Relaxed structures: ZrMo3Fe3Ge6

Shear strain was applied to ZrMo3Fe3Ge6 between [010] and [100]. The strain is the decrease of the right angle between them, in hundredths of a radian. Indices refer to the conventional cell of the ordered crystal (Cmm2). On the hexagonal axes of the simpler crystal in which Fe and Mo aren't told apart, [010] is of the type <10-10> and [100] is of the type <11-20>. Only the atoms relaxed in the strained cells.

ZrMo3Fe3Ge6 (Cmm2), +1.2% shear strain between [010] and [100], spin-polarized, not the ground state, relaxed in PBE:
{"group": "P2", "cell": {"a": 5.205, "b": 8.412, "c": 5.262, "beta": 118.95}, "sites": [["Fe", "1b", 0, 0.7498, 0.5], ["Fe", "1c", 0.5, 0.2483, 0], ["Fe", "1d", 0.5, 0.7501, 0.5], ["Ge", "1a", 0, 0.1549, 0], ["Ge", "1a", 0, 0.8391, 0], ["Ge", "2e", 0.3329, 0.9959, 0.6667], ["Ge", "2e", 0.336, 0.5058, 0.6719], ["Mo", "1b", 0, 0.253, 0.5], ["Mo", "1c", 0.5, 0.75, 0], ["Mo", "1d", 0.5, 0.2528, 0.5], ["Zr", "1a", 0, 0.4987, 0]]}

ZrMo3Fe3Ge6 (Cmm2), +2.4% shear strain between [010] and [100], spin-polarized, not the ground state, relaxed in PBE:
{"group": "P2", "cell": {"a": 5.205, "b": 8.412, "c": 5.235, "beta": 118.43}, "sites": [["Fe", "1b", 0, 0.7497, 0.5], ["Fe", "1c", 0.5, 0.2483, 0], ["Fe", "1d", 0.5, 0.7502, 0.5], ["Ge", "1a", 0, 0.1548, 0], ["Ge", "1a", 0, 0.8391, 0], ["Ge", "2e", 0.3325, 0.9959, 0.6667], ["Ge", "2e", 0.336, 0.5058, 0.6718], ["Mo", "1b", 0, 0.253, 0.5], ["Mo", "1c", 0.5, 0.75, 0], ["Mo", "1d", 0.5, 0.2527, 0.5], ["Zr", "1a", 0, 0.4987, 0]]}

ZrMo3Fe3Ge6 (Cmm2), +3.6% shear strain between [010] and [100], spin-polarized, not the ground state, relaxed in PBE:
{"group": "P2", "cell": {"a": 5.206, "b": 8.412, "c": 5.208, "beta": 117.9}, "sites": [["Fe", "1b", 0, 0.7496, 0.5], ["Fe", "1c", 0.5, 0.2484, 0], ["Fe", "1d", 0.5, 0.7503, 0.5], ["Ge", "1a", 0, 0.1548, 0], ["Ge", "1a", 0, 0.839, 0], ["Ge", "2e", 0.3321, 0.996, 0.6667], ["Ge", "2e", 0.336, 0.5058, 0.6718], ["Mo", "1b", 0, 0.2531, 0.5], ["Mo", "1c", 0.5, 0.7501, 0], ["Mo", "1d", 0.5, 0.2526, 0.5], ["Zr", "1a", 0, 0.4986, 0]]}
